Relaxed structures: CdZn3S3Se

In CdZn3S3Se, every Zn atom was replaced by Be, Mg or Cu. Each began in the structure of CdZn3S3Se, and the atoms and the lattice relaxed within its symmetry.

CdZn3S3Se (Pmm2), relaxed in PBEsol (GPAW):
{"group": "Pmm2", "cell": {"a": 3.904, "b": 3.904, "c": 11.153}, "sites": [["Cd", "1a", 0, 0, 0.9965], ["S", "1b", 0, 0.5, 0.1371], ["S", "1b", 0, 0.5, 0.6257], ["S", "1c", 0.5, 0, 0.8562], ["Se", "1c", 0.5, 0, 0.381], ["Zn", "1a", 0, 0, 0.51], ["Zn", "1d", 0.5, 0.5, 0.252], ["Zn", "1d", 0.5, 0.5, 0.7415]]}

CdBe3S3Se (Pmm2), relaxed in PBEsol (GPAW):
{"group": "Pmm2", "cell": {"a": 3.601, "b": 3.602, "c": 10.605}, "sites": [["Be", "1a", 0, 0, 0.5097], ["Be", "1d", 0.5, 0.5, 0.2644], ["Be", "1d", 0.5, 0.5, 0.7291], ["Cd", "1a", 0, 0, 0.9968], ["S", "1b", 0, 0.5, 0.1582], ["S", "1b", 0, 0.5, 0.6189], ["S", "1c", 0.5, 0, 0.8356], ["Se", "1c", 0.5, 0, 0.3872]]}

CdMg3S3Se (Pmm2), relaxed in r2SCAN (VASP):
{"group": "Pmm2", "cell": {"a": 4.095, "b": 4.095, "c": 11.522}, "sites": [["Cd", "1a", 0, 0, 0.9962], ["Mg", "1a", 0, 0, 0.5102], ["Mg", "1d", 0.5, 0.5, 0.2458], ["Mg", "1d", 0.5, 0.5, 0.7478], ["S", "1b", 0, 0.5, 0.1279], ["S", "1b", 0, 0.5, 0.6293], ["S", "1c", 0.5, 0, 0.8648], ["Se", "1c", 0.5, 0, 0.3779]]}

CdMg3S3Se (Pmm2), relaxed in PBEsol (GPAW):
{"group": "Pmm2", "cell": {"a": 4.084, "b": 4.084, "c": 11.464}, "sites": [["Cd", "1a", 0, 0, 0.9961], ["Mg", "1a", 0, 0, 0.5105], ["Mg", "1d", 0.5, 0.5, 0.2437], ["Mg", "1d", 0.5, 0.5, 0.7496], ["S", "1b", 0, 0.5, 0.1249], ["S", "1b", 0, 0.5, 0.6304], ["S", "1c", 0.5, 0, 0.8676], ["Se", "1c", 0.5, 0, 0.3771]]}

CdCu3S3Se (Pmm2), relaxed in PBEsol (GPAW):
{"group": "Pmm2", "cell": {"a": 3.8, "b": 3.815, "c": 10.709}, "sites": [["Cd", "1a", 0, 0, 0.0044], ["Cu", "1a", 0, 0, 0.485], ["Cu", "1d", 0.5, 0.5, 0.2649], ["Cu", "1d", 0.5, 0.5, 0.7459], ["S", "1b", 0, 0.5, 0.1539], ["S", "1c", 0.5, 0, 0.3781], ["S", "1c", 0.5, 0, 0.8532], ["Se", "1b", 0, 0.5, 0.6146]]}
